Relaxed structures: Sr3Ca2Bi2O2

In Sr3Ca2Bi2O2, every Sr atom was replaced by Ba or Pb. Each began in the structure of Sr3Ca2Bi2O2, and the atoms and the lattice relaxed within its symmetry.

Sr3Ca2Bi2O2 (P-4m2), relaxed in r2SCAN (our DFT code):
{"group": "P-4m2", "cell": {"a": 4.959, "c": 9.902}, "sites": [["Bi", "1b", 0.5, 0.5, 0], ["Bi", "1c", 0.5, 0.5, 0.5], ["Ca", "2g", 0, 0.5, 0.2801], ["O", "2e", 0, 0, 0.2444], ["Sr", "1a", 0, 0, 0], ["Sr", "2g", 0, 0.5, 0.7173]]}

Sr3Ca2Bi2O2 (P-4m2), relaxed in vdW-DF3-opt2 (Quantum ESPRESSO):
{"group": "P-4m2", "cell": {"a": 4.933, "c": 9.84}, "sites": [["Bi", "1b", 0.5, 0.5, 0], ["Bi", "1c", 0.5, 0.5, 0.5], ["Ca", "2g", 0, 0.5, 0.2799], ["O", "2e", 0, 0, 0.2455], ["Sr", "1a", 0, 0, 0], ["Sr", "2g", 0, 0.5, 0.7169]]}

Sr3Ca2Bi2O2 (P-4m2), relaxed in HSE12s (our DFT code):
{"group": "P-4m2", "cell": {"a": 4.949, "c": 9.897}, "sites": [["Bi", "1b", 0.5, 0.5, 0], ["Bi", "1c", 0.5, 0.5, 0.5], ["Ca", "2g", 0, 0.5, 0.2796], ["O", "2e", 0, 0, 0.2431], ["Sr", "1a", 0, 0, 0], ["Sr", "2g", 0, 0.5, 0.7179]]}

Sr3Ca2Bi2O2 (P-4m2), relaxed in vdW-DF-cx (SIESTA):
{"group": "P-4m2", "cell": {"a": 4.936, "c": 9.837}, "sites": [["Bi", "1b", 0.5, 0.5, 0], ["Bi", "1c", 0.5, 0.5, 0.5], ["Ca", "2g", 0, 0.5, 0.2793], ["O", "2e", 0, 0, 0.246], ["Sr", "1a", 0, 0, 0], ["Sr", "2g", 0, 0.5, 0.7165]]}

Ba3Ca2Bi2O2 (P-4m2), unstable to distortion according to a learned potential, relaxed in PBEsol (our DFT code):
{"group": "P-4m2", "cell": {"a": 5.113, "c": 10.181}, "sites": [["Ba", "1a", 0, 0, 0], ["Ba", "2g", 0, 0.5, 0.7132], ["Bi", "1b", 0.5, 0.5, 0], ["Bi", "1c", 0.5, 0.5, 0.5], ["Ca", "2g", 0, 0.5, 0.281], ["O", "2e", 0, 0, 0.2493]]}

Ba3Ca2Bi2O2 (P-4m2), unstable to distortion according to a learned potential, relaxed in vdW-DF3-opt2 (Quantum ESPRESSO):
{"group": "P-4m2", "cell": {"a": 5.153, "c": 10.241}, "sites": [["Ba", "1a", 0, 0, 0], ["Ba", "2g", 0, 0.5, 0.7128], ["Bi", "1b", 0.5, 0.5, 0], ["Bi", "1c", 0.5, 0.5, 0.5], ["Ca", "2g", 0, 0.5, 0.2829], ["O", "2e", 0, 0, 0.2513]]}

Ba3Ca2Bi2O2 (P-4m2), unstable to distortion according to a learned potential, relaxed in HSE06 (our DFT code):
{"group": "P-4m2", "cell": {"a": 5.168, "c": 10.28}, "sites": [["Ba", "1a", 0, 0, 0], ["Ba", "2g", 0, 0.5, 0.7142], ["Bi", "1b", 0.5, 0.5, 0], ["Bi", "1c", 0.5, 0.5, 0.5], ["Ca", "2g", 0, 0.5, 0.283], ["O", "2e", 0, 0, 0.2489]]}

Ba3Ca2Bi2O2 (P-4m2), unstable to distortion according to a learned potential, relaxed in HSE12s (our DFT code):
{"group": "P-4m2", "cell": {"a": 5.159, "c": 10.287}, "sites": [["Ba", "1a", 0, 0, 0], ["Ba", "2g", 0, 0.5, 0.7145], ["Bi", "1b", 0.5, 0.5, 0], ["Bi", "1c", 0.5, 0.5, 0.5], ["Ca", "2g", 0, 0.5, 0.2828], ["O", "2e", 0, 0, 0.2483]]}

Ca2Pb3Bi2O2 (P-4m2), relaxed in PBEsol (our DFT code):
{"group": "P-4m2", "cell": {"a": 4.794, "c": 10.03}, "sites": [["Bi", "1b", 0.5, 0.5, 0], ["Bi", "1c", 0.5, 0.5, 0.5], ["Ca", "2g", 0, 0.5, 0.2605], ["O", "2e", 0, 0, 0.25], ["Pb", "1a", 0, 0, 0], ["Pb", "2g", 0, 0.5, 0.7103]]}

Ca2Pb3Bi2O2 (P-4m2), relaxed in vdW-DF3-opt2 (Quantum ESPRESSO):
{"group": "P-4m2", "cell": {"a": 4.828, "c": 10.048}, "sites": [["Bi", "1b", 0.5, 0.5, 0], ["Bi", "1c", 0.5, 0.5, 0.5], ["Ca", "2g", 0, 0.5, 0.2613], ["O", "2e", 0, 0, 0.2513], ["Pb", "1a", 0, 0, 0], ["Pb", "2g", 0, 0.5, 0.7095]]}

Ca2Pb3Bi2O2 (P-4m2), relaxed in HSE06 (our DFT code):
{"group": "P-4m2", "cell": {"a": 4.838, "c": 10.082}, "sites": [["Bi", "1b", 0.5, 0.5, 0], ["Bi", "1c", 0.5, 0.5, 0.5], ["Ca", "2g", 0, 0.5, 0.2603], ["O", "2e", 0, 0, 0.2498], ["Pb", "1a", 0, 0, 0], ["Pb", "2g", 0, 0.5, 0.7089]]}

Ca2Pb3Bi2O2 (P-4m2), relaxed in HSE12s (our DFT code):
{"group": "P-4m2", "cell": {"a": 4.822, "c": 10.109}, "sites": [["Bi", "1b", 0.5, 0.5, 0], ["Bi", "1c", 0.5, 0.5, 0.5], ["Ca", "2g", 0, 0.5, 0.2595], ["O", "2e", 0, 0, 0.2485], ["Pb", "1a", 0, 0, 0], ["Pb", "2g", 0, 0.5, 0.7092]]}

Ca2Pb3Bi2O2 (P-4m2), relaxed in vdW-DF-cx (SIESTA):
{"group": "P-4m2", "cell": {"a": 4.838, "c": 10.074}, "sites": [["Bi", "1b", 0.5, 0.5, 0], ["Bi", "1c", 0.5, 0.5, 0.5], ["Ca", "2g", 0, 0.5, 0.2609], ["O", "2e", 0, 0, 0.2512], ["Pb", "1a", 0, 0, 0], ["Pb", "2g", 0, 0.5, 0.7083]]}

Ba3Ca2Bi2O2 (P-4m2), held on the lattice of Sr3Ca2Bi2O2, relaxed in r2SCAN (our DFT code):
{"group": "P-4m2", "cell": {"a": 4.959, "c": 9.901}, "sites": [["Ba", "1a", 0, 0, 0], ["Ba", "2g", 0, 0.5, 0.7142], ["Bi", "1b", 0.5, 0.5, 0], ["Bi", "1c", 0.5, 0.5, 0.5], ["Ca", "2g", 0, 0.5, 0.2832], ["O", "2e", 0, 0, 0.2539]]}

Ba3Ca2Bi2O2 (P-4m2), held on the lattice of Sr3Ca2Bi2O2, relaxed in PBEsol (our DFT code):
{"group": "P-4m2", "cell": {"a": 4.914, "c": 9.812}, "sites": [["Ba", "1a", 0, 0, 0], ["Ba", "2g", 0, 0.5, 0.7129], ["Bi", "1b", 0.5, 0.5, 0], ["Bi", "1c", 0.5, 0.5, 0.5], ["Ca", "2g", 0, 0.5, 0.2805], ["O", "2e", 0, 0, 0.2534]]}

Ba3Ca2Bi2O2 (P-4m2), held on the lattice of Sr3Ca2Bi2O2, relaxed in vdW-DF3-opt2 (Quantum ESPRESSO):
{"group": "P-4m2", "cell": {"a": 4.934, "c": 9.838}, "sites": [["Ba", "1a", 0, 0, 0], ["Ba", "2g", 0, 0.5, 0.7125], ["Bi", "1b", 0.5, 0.5, 0], ["Bi", "1c", 0.5, 0.5, 0.5], ["Ca", "2g", 0, 0.5, 0.2822], ["O", "2e", 0, 0, 0.2557]]}

Ba3Ca2Bi2O2 (P-4m2), held on the lattice of Sr3Ca2Bi2O2, relaxed in HSE06 (our DFT code):
{"group": "P-4m2", "cell": {"a": 4.96, "c": 9.895}, "sites": [["Ba", "1a", 0, 0, 0], ["Ba", "2g", 0, 0.5, 0.7138], ["Bi", "1b", 0.5, 0.5, 0], ["Bi", "1c", 0.5, 0.5, 0.5], ["Ca", "2g", 0, 0.5, 0.2826], ["O", "2e", 0, 0, 0.2531]]}

Ba3Ca2Bi2O2 (P-4m2), held on the lattice of Sr3Ca2Bi2O2, relaxed in HSE12s (our DFT code):
{"group": "P-4m2", "cell": {"a": 4.95, "c": 9.896}, "sites": [["Ba", "1a", 0, 0, 0], ["Ba", "2g", 0, 0.5, 0.714], ["Bi", "1b", 0.5, 0.5, 0], ["Bi", "1c", 0.5, 0.5, 0.5], ["Ca", "2g", 0, 0.5, 0.2824], ["O", "2e", 0, 0, 0.2527]]}
